Relaxed structures: Ti3Ru4Al

One point defect at a time was put into Ti3Ru4Al: Ru-on-Al antisite; Ti vacancy (14-fold site). The perfect cell has 32 atoms. Its lattice was held, and the atoms relaxed.

A neutral Ru-on-Al antisite in Ti3Ru4Al (Pmmm), 32-atom cell, relaxed in r2SCAN:
{"group": "Fmmm", "cell": {"a": 8.58, "b": 12.227, "c": 17.227}, "sites": [["Al", "4b", 0, 0, 0.5], ["Al", "8h", 0, 0.2479, 0], ["Ru", "4a", 0, 0, 0], ["Ru", "16k", 0.25, 0.125, 0.25], ["Ru", "16m", 0, 0.125, 0.3753], ["Ru", "16m", 0, 0.1251, 0.126], ["Ru", "16o", 0.2499, 0.1254, 0.5], ["Ti", "8c", 0, 0.25, 0.25], ["Ti", "8i", 0, 0, 0.251], ["Ti", "16j", 0.25, 0.25, 0.1214], ["Ti", "16n", 0.2496, 0, 0.3785]]}

A neutral Ru-on-Al antisite in Ti3Ru4Al (Pmmm), 32-atom cell, relaxed in PBEsol:
{"group": "Fmmm", "cell": {"a": 8.532, "b": 12.168, "c": 17.125}, "sites": [["Al", "4b", 0, 0, 0.5], ["Al", "8h", 0, 0.2476, 0], ["Ru", "4a", 0, 0, 0], ["Ru", "16k", 0.25, 0.125, 0.25], ["Ru", "16m", 0, 0.125, 0.3752], ["Ru", "16m", 0, 0.1251, 0.1262], ["Ru", "16o", 0.2497, 0.1255, 0.5], ["Ti", "8c", 0, 0.25, 0.25], ["Ti", "8i", 0, 0, 0.2512], ["Ti", "16j", 0.25, 0.25, 0.1217], ["Ti", "16n", 0.2498, 0, 0.1216]]}

A neutral Ti vacancy (14-fold site) in Ti3Ru4Al (Pmmm), 32-atom cell, relaxed in r2SCAN:
{"group": "Fmm2", "cell": {"a": 8.58, "b": 12.227, "c": 17.227}, "sites": [["Al", "8b", 0.25, 0.25, 0.4998], ["Al", "8d", 0.2495, 0, 0.5003], ["Ru", "8c", 0, 0.1219, 0.5033], ["Ru", "8c", 0, 0.1236, 0.2505], ["Ru", "8c", 0, 0.125, 0.9994], ["Ru", "8c", 0, 0.1266, 0.7507], ["Ru", "16e", 0.2491, 0.1242, 0.1246], ["Ru", "16e", 0.2495, 0.1247, 0.8745], ["Ti", "4a", 0, 0, 0.1223], ["Ti", "4a", 0, 0, 0.3783], ["Ti", "4a", 0, 0, 0.879], ["Ti", "8b", 0.25, 0.25, 0.2491], ["Ti", "8c", 0, 0.2483, 0.6219], ["Ti", "8c", 0, 0.2485, 0.3796], ["Ti", "8d", 0.2428, 0, 0.7466]]}

A neutral Ti vacancy (14-fold site) in Ti3Ru4Al (Pmmm), 32-atom cell, relaxed in PBEsol:
{"group": "Fmm2", "cell": {"a": 8.532, "b": 12.168, "c": 17.125}, "sites": [["Al", "8b", 0.25, 0.25, 0], ["Al", "8d", 0.2492, 0, 0.5004], ["Ru", "8c", 0, 0.1217, 0.5032], ["Ru", "8c", 0, 0.1237, 0.2504], ["Ru", "8c", 0, 0.1251, 0.9995], ["Ru", "8c", 0, 0.1264, 0.7504], ["Ru", "16e", 0.2495, 0.1247, 0.8743], ["Ru", "16e", 0.2496, 0.124, 0.1249], ["Ti", "4a", 0, 0, 0.1225], ["Ti", "4a", 0, 0, 0.3782], ["Ti", "4a", 0, 0, 0.8788], ["Ti", "8b", 0.25, 0.25, 0.249], ["Ti", "8c", 0, 0.2479, 0.622], ["Ti", "8c", 0, 0.2485, 0.3794], ["Ti", "8d", 0.2428, 0, 0.7467]]}

A neutral Ti vacancy (14-fold site) in Ti3Ru4Al (Pmmm), 32-atom cell, relaxed in r2SCAN+SOC:
{"group": "Fmm2", "cell": {"a": 8.581, "b": 12.227, "c": 17.229}, "sites": [["Al", "8b", 0.25, 0.25, 0.4999], ["Al", "8d", 0.2495, 0, 0.5003], ["Ru", "8c", 0, 0.1219, 0.5032], ["Ru", "8c", 0, 0.1237, 0.2504], ["Ru", "8c", 0, 0.125, 0.9994], ["Ru", "8c", 0, 0.1266, 0.7507], ["Ru", "16e", 0.2492, 0.1242, 0.1246], ["Ru", "16e", 0.2495, 0.1247, 0.8745], ["Ti", "4a", 0, 0, 0.1223], ["Ti", "4a", 0, 0, 0.3782], ["Ti", "4a", 0, 0, 0.8789], ["Ti", "8b", 0.25, 0.25, 0.2491], ["Ti", "8c", 0, 0.2484, 0.6219], ["Ti", "8c", 0, 0.2485, 0.3796], ["Ti", "8d", 0.2429, 0, 0.7467]]}
